Orthorhombic Rh2NiCu2 from first principles

This crystal was modelled from Co2NiCu2 (Immm; itself made from Co by substitution) by replacing Co by Rh.

How was it computed?
PBEsol: plane-wave DFT (VASP), gave the structure
SevenNet-0: machine-learned potential, relaxed for itself

Computing times, on virtual CPUs of a shared Intel Xeon server
Method | k-points | One run
PBEsol (VASP) | 15×15×15 | 1.7 min on 6 CPUs
TPSS (VASP) | 15×15×15 | 4.3 min on 12 CPUs
SevenNet-0 | n/a | under 1 s on 1 CPU
One run is the wall time to compute the 5-atom cell from scratch, at fixed geometry with those k-points, plus any analysis of its bands, orbitals and charges, which differs between methods.

The properties listed below are for a state with no moment on Ni. The density of states is a broadened average over interpolated bands, and can be 20% or more from the value at the Fermi level itself.

Where are the atoms?
The crystal is orthorhombic (Immm). Its primitive cell in fractional coordinates:
a, b, c = 2.63, 3.63, 6.757 Å; α, β, γ = 105.58°, 101.22°, 90°
Rh 0.6987 0.6987 0.3974
Rh 0.3013 0.3013 0.6026
Ni 0.5 0.5 0
Cu 0.0941 0.0941 0.1882
Cu 0.9059 0.9059 0.8118

What is known of its stability?
At 0 K, SevenNet-0 finds no imaginary vibration in a supercell of 80 atoms. In PBEsol it is unstable against its elements.

What does the calculation predict?
Formation energy (eV/atom): PBEsol gives 0.073, SevenNet-0 gives 0.048
Volume per atom (Å³): PBEsol gives 12.17, SevenNet-0 gives 12.75
Bulk modulus (GPa): SevenNet-0 gives 200
Density of states at E_F (states/eV per atom): PBEsol gives 1.37

It has no band gap in PBEsol, and the states at the Fermi level are mainly Rh d and Ni d.